Relaxed structures: Ag8CuIn3

One point defect at a time was put into Ag8CuIn3: Ag-on-Cu antisite; Ag vacancy (site 6 of 8). The perfect cell has 48 atoms. Its lattice was held, and the atoms relaxed.

Ag8CuIn3 (P3m1), relaxed in r2SCAN:
{"group": "P3m1", "cell": {"a": 3.008, "c": 28.809}, "sites": [["Ag", "1a", 0, 0, 0.0115], ["Ag", "1a", 0, 0, 0.1722], ["Ag", "1a", 0, 0, 0.3429], ["Ag", "1a", 0, 0, 0.5031], ["Ag", "1b", "1/3", "2/3", 0.5835], ["Ag", "1c", "2/3", "1/3", 0.0921], ["Ag", "1c", "2/3", "1/3", 0.4231], ["Ag", "1c", "2/3", "1/3", 0.7242], ["Cu", "1a", 0, 0, 0.6538], ["In", "1a", 0, 0, 0.8131], ["In", "1b", "1/3", "2/3", 0.2576], ["In", "1b", "1/3", "2/3", 0.9228]]}

Ag8CuIn3 (P3m1), relaxed in PBEsol:
{"group": "P3m1", "cell": {"a": 2.973, "c": 28.398}, "sites": [["Ag", "1a", 0, 0, 0.0108], ["Ag", "1a", 0, 0, 0.1721], ["Ag", "1a", 0, 0, 0.3423], ["Ag", "1a", 0, 0, 0.503], ["Ag", "1b", "1/3", "2/3", 0.5834], ["Ag", "1c", "2/3", "1/3", 0.0917], ["Ag", "1c", "2/3", "1/3", 0.4229], ["Ag", "1c", "2/3", "1/3", 0.7255], ["Cu", "1a", 0, 0, 0.6544], ["In", "1a", 0, 0, 0.8142], ["In", "1b", "1/3", "2/3", 0.2572], ["In", "1b", "1/3", "2/3", 0.9226]]}

A neutral Ag-on-Cu antisite in Ag8CuIn3 (P3m1), 48-atom cell, relaxed in r2SCAN (doubtful: the cells may differ in a second way, such as a distortion that only some of them made, so their differences needn't come from the stated change):
{"group": "P3m1", "cell": {"a": 6.016, "c": 28.809}, "sites": [["Ag", "1a", 0, 0, 0.3482], ["Ag", "1a", 0, 0, 0.4987], ["Ag", "1a", 0, 0, 0.6585], ["Ag", "1a", 0, 0, 0.8249], ["Ag", "1a", 0, 0, 0.9836], ["Ag", "1b", "1/3", "2/3", 0.2867], ["Ag", "1b", "1/3", "2/3", 0.5795], ["Ag", "1b", "1/3", "2/3", 0.9035], ["Ag", "1c", "2/3", "1/3", 0.424], ["Ag", "3d", 0, 0.5, 0.658], ["Ag", "3d", 0.0017, 0.5009, 0.5009], ["Ag", "3d", 0.1724, 0.3448, 0.4206], ["Ag", "3d", 0.3312, 0.1656, 0.579], ["Ag", "3d", 0.3334, 0.1667, 0.9038], ["Ag", "3d", 0.3375, 0.1687, 0.275], ["Ag", "3d", 0.5006, 0.0012, 0.8248], ["Ag", "3d", 0.5022, 0.0044, 0.9829], ["Cu", "3d", 0.5197, 0.0394, 0.35], ["In", "1a", 0, 0, 0.1595], ["In", "1c", "2/3", "1/3", 0.1015], ["In", "1c", "2/3", "1/3", 0.741], ["In", "3d", 0.006, 0.503, 0.1941], ["In", "3d", 0.1668, 0.3337, 0.7416], ["In", "3d", 0.1683, 0.3366, 0.0662]]}

A neutral Ag-on-Cu antisite in Ag8CuIn3 (P3m1), 48-atom cell, relaxed in PBEsol:
{"group": "P3m1", "cell": {"a": 5.947, "c": 28.398}, "sites": [["Ag", "1a", 0, 0, 0.3443], ["Ag", "1a", 0, 0, 0.4975], ["Ag", "1a", 0, 0, 0.6587], ["Ag", "1a", 0, 0, 0.828], ["Ag", "1a", 0, 0, 0.9886], ["Ag", "1b", "1/3", "2/3", 0.2787], ["Ag", "1b", "1/3", "2/3", 0.5787], ["Ag", "1b", "1/3", "2/3", 0.9083], ["Ag", "1c", "2/3", "1/3", 0.4202], ["Ag", "3d", 0, 0.5, 0.828], ["Ag", "3d", 0.0013, 0.5007, 0.4989], ["Ag", "3d", 0.1714, 0.3428, 0.4181], ["Ag", "3d", 0.3324, 0.1662, 0.5783], ["Ag", "3d", 0.3335, 0.1667, 0.9081], ["Ag", "3d", 0.3401, 0.17, 0.27], ["Ag", "3d", 0.5003, 0.0005, 0.6587], ["Ag", "3d", 0.5005, 0.001, 0.9888], ["Cu", "3d", 0.5155, 0.031, 0.3456], ["In", "1a", 0, 0, 0.1837], ["In", "1c", "2/3", "1/3", 0.0778], ["In", "1c", "2/3", "1/3", 0.7434], ["In", "3d", 0.0021, 0.5011, 0.1839], ["In", "3d", 0.1666, 0.3333, 0.0759], ["In", "3d", 0.1667, 0.3334, 0.7433]]}

A neutral Ag vacancy (site 6 of 8) in Ag8CuIn3 (P3m1), 48-atom cell, relaxed in r2SCAN (doubtful: the cells may differ in a second way, such as a distortion that only some of them made, so their differences needn't come from the stated change):
{"group": "P3m1", "cell": {"a": 6.016, "c": 28.809}, "sites": [["Ag", "1a", 0, 0, 0.5013], ["Ag", "1a", 0, 0, 0.8258], ["Ag", "1a", 0, 0, 0.986], ["Ag", "1b", "1/3", "2/3", 0.2696], ["Ag", "1b", "1/3", "2/3", 0.5784], ["Ag", "1b", "1/3", "2/3", 0.9036], ["Ag", "1c", "2/3", "1/3", 0.4143], ["Ag", "3d", 0.0015, 0.5007, 0.6573], ["Ag", "3d", 0.0089, 0.5044, 0.9844], ["Ag", "3d", 0.165, 0.33, 0.4215], ["Ag", "3d", 0.3288, 0.1644, 0.5802], ["Ag", "3d", 0.3338, 0.1669, 0.9049], ["Ag", "3d", 0.346, 0.173, 0.2836], ["Ag", "3d", 0.5001, 0.0002, 0.8244], ["Ag", "3d", 0.5024, 0.0048, 0.4996], ["Cu", "1a", 0, 0, 0.3512], ["Cu", "3d", 0.05, 0.525, 0.349], ["In", "1a", 0, 0, 0.2076], ["In", "1c", "2/3", "1/3", 0.0625], ["In", "1c", "2/3", "1/3", 0.7395], ["In", "3d", 0.1643, 0.3286, 0.7392], ["In", "3d", 0.1665, 0.3329, 0.0788], ["In", "3d", 0.5011, 0.0021, 0.1778]]}

A neutral Ag vacancy (site 6 of 8) in Ag8CuIn3 (P3m1), 48-atom cell, relaxed in PBEsol:
{"group": "P3m1", "cell": {"a": 5.947, "c": 28.398}, "sites": [["Ag", "1a", 0, 0, 0.5009], ["Ag", "1a", 0, 0, 0.8263], ["Ag", "1a", 0, 0, 0.9872], ["Ag", "1b", "1/3", "2/3", 0.269], ["Ag", "1b", "1/3", "2/3", 0.5785], ["Ag", "1b", "1/3", "2/3", 0.9049], ["Ag", "1c", "2/3", "1/3", 0.4148], ["Ag", "3d", 0.0003, 0.5001, 0.8251], ["Ag", "3d", 0.0009, 0.5004, 0.6579], ["Ag", "3d", 0.0063, 0.5032, 0.986], ["Ag", "3d", 0.1652, 0.3305, 0.4208], ["Ag", "3d", 0.3295, 0.1647, 0.5802], ["Ag", "3d", 0.3337, 0.1669, 0.9059], ["Ag", "3d", 0.3436, 0.1718, 0.2806], ["Ag", "3d", 0.5021, 0.0041, 0.4994], ["Cu", "1a", 0, 0, 0.3496], ["Cu", "3d", 0.0424, 0.5212, 0.3479], ["In", "1a", 0, 0, 0.203], ["In", "1c", "2/3", "1/3", 0.0663], ["In", "1c", "2/3", "1/3", 0.7406], ["In", "3d", 0.1642, 0.3285, 0.7396], ["In", "3d", 0.1664, 0.3327, 0.0782], ["In", "3d", 0.5011, 0.0022, 0.1787]]}
